Relaxed structures: Ti2Mo6Al

Films of Ti2Mo6Al were cut with (001), (100) or (110) faces. Each has the bulk's composition, and bare surfaces. Indices refer to the conventional cell of the ordered crystal (C2/m). The in-plane lattice was held at the bulk's, and all atoms relaxed.

Ti2Mo6Al (C2/m), relaxed in PBEsol (VASP):
{"group": "C2/m", "cell": {"a": 13.009, "b": 4.411, "c": 5.161, "beta": 111.65}, "sites": [["Al", "2a", 0, 0, 0], ["Mo", "4i", 0.0523, 0.5, 0.7642], ["Mo", "4i", 0.1644, 0.5, 0.3249], ["Mo", "4i", 0.2251, 0, 0.1253], ["Ti", "4i", 0.1154, 0, 0.5703]]}

The (001) surface of Ti2Mo6Al (C2/m), 9.6 Å film, relaxed in r2SCAN (VASP):
18
Lattice="4.4385 0 0 -2.2192 6.5685 0 0 0 21.92" pbc="T T F"
Ti 0 0.512 6.586
Mo 0 3.115 7.113
Mo 0 5.912 7.527
Mo 2.219 1.923 7.929
Al 2.219 4.665 8.498
Mo 0 0.788 9.142
Mo 0 3.481 9.576
Mo 0 6.181 10.093
Ti 2.219 2.318 10.63
Ti 2.219 5.051 11.29
Mo 0 1.188 11.827
Mo 0 3.888 12.344
Mo 2.219 0.013 12.777
Al 2.219 2.705 13.422
Mo 2.219 5.446 13.991
Mo 0 1.457 14.393
Mo 0 4.254 14.807
Ti 2.219 0.289 15.334

The (001) surface of Ti2Mo6Al (C2/m), 9.6 Å film, relaxed in PBEsol (VASP):
18
Lattice="4.4106 0 0 -2.2053 6.5043 0 0 0 21.92" pbc="T T F"
Ti 0 0.519 6.616
Mo 0 3.093 7.15
Mo 0 5.864 7.546
Mo 2.205 1.902 7.962
Al 2.205 4.617 8.497
Mo 0 0.783 9.153
Mo 0 3.453 9.601
Mo 0 6.123 10.111
Ti 2.205 2.291 10.637
Ti 2.205 5.006 11.283
Mo 0 1.174 11.809
Mo 0 3.844 12.319
Mo 2.205 0.01 12.767
Al 2.205 2.68 13.423
Mo 2.205 5.395 13.958
Mo 0 1.433 14.374
Mo 0 4.204 14.77
Ti 2.205 0.273 15.304

The (100) surface of Ti2Mo6Al (C2/m), 12.1 Å film, relaxed in r2SCAN (VASP):
18
Lattice="4.4385 0 0 0 5.1997 0 0 0 24.4885" pbc="T T F"
Mo 2.219 2.226 6.544
Mo 0 3.212 7.397
Ti 2.219 4.847 7.661
Mo 0 0.905 8.555
Al 2.219 2.435 9.18
Mo 0 3.872 9.848
Ti 2.219 5.196 10.56
Mo 0 1.522 11.209
Mo 2.219 2.841 11.931
Mo 0 4.41 12.558
Mo 2.219 0.53 13.279
Ti 0 2.056 13.928
Mo 2.219 3.379 14.64
Al 0 4.816 15.308
Mo 2.219 1.147 15.934
Ti 0 2.405 16.828
Mo 2.219 4.04 17.092
Mo 0 5.025 17.945

The (100) surface of Ti2Mo6Al (C2/m), 12.1 Å film, relaxed in PBEsol (VASP):
18
Lattice="4.4106 0 0 0 5.1606 0 0 0 24.4885" pbc="T T F"
Mo 2.205 2.161 6.629
Mo 0 3.195 7.422
Ti 2.205 4.8 7.713
Mo 0 0.909 8.572
Al 2.205 2.415 9.226
Mo 0 3.849 9.873
Ti 2.205 5.156 10.572
Mo 0 1.508 11.218
Mo 2.205 2.831 11.935
Mo 0 4.366 12.553
Mo 2.205 0.529 13.271
Ti 0 2.041 13.916
Mo 2.205 3.348 14.616
Al 0 4.782 15.263
Mo 2.205 1.128 15.916
Ti 0 2.397 16.775
Mo 2.205 4.003 17.066
Mo 0 5.036 17.86

The (110) surface of Ti2Mo6Al (C2/m), 8.3 Å film, relaxed in r2SCAN (VASP):
18
Lattice="5.1997 -0.0018 0 -2.4195 6.4974 0 0 0 20.8534" pbc="T T F"
Mo -0.917 6.417 6.683
Mo 2.038 5.392 7.094
Mo -0.306 4.191 7.423
Ti 2.482 2.885 7.769
Al 0.057 1.539 8.341
Ti 2.808 0.219 8.8
Mo -1.964 5.445 9.293
Mo 0.904 4.17 9.703
Mo 3.721 2.856 10.156
Mo 1.477 1.72 10.698
Mo 4.294 0.406 11.151
Mo -0.457 5.631 11.56
Ti 2.39 4.357 12.053
Al -0.058 3.039 12.512
Ti 2.716 1.691 13.084
Mo 0.305 0.387 13.431
Mo 0.74 5.681 13.759
Mo -1.504 4.658 14.17

The (110) surface of Ti2Mo6Al (C2/m), 8.3 Å film, relaxed in PBEsol (VASP):
18
Lattice="5.1606 -0.0003 0 -2.3994 6.4352 0 0 0 20.8534" pbc="T T F"
Mo -0.902 6.363 6.711
Mo 2.017 5.346 7.12
Mo -0.31 4.151 7.449
Ti 2.468 2.86 7.786
Al 0.051 1.528 8.341
Ti 2.79 0.223 8.821
Mo -1.934 5.397 9.303
Mo 0.907 4.132 9.708
Mo 3.697 2.838 10.154
Mo 1.464 1.697 10.699
Mo 4.254 0.402 11.146
Mo -0.465 5.573 11.551
Ti 2.37 4.311 12.033
Al -0.052 3.006 12.513
Ti 2.693 1.675 13.067
Mo 0.31 0.384 13.405
Mo 0.744 5.623 13.733
Mo -1.498 4.607 14.143
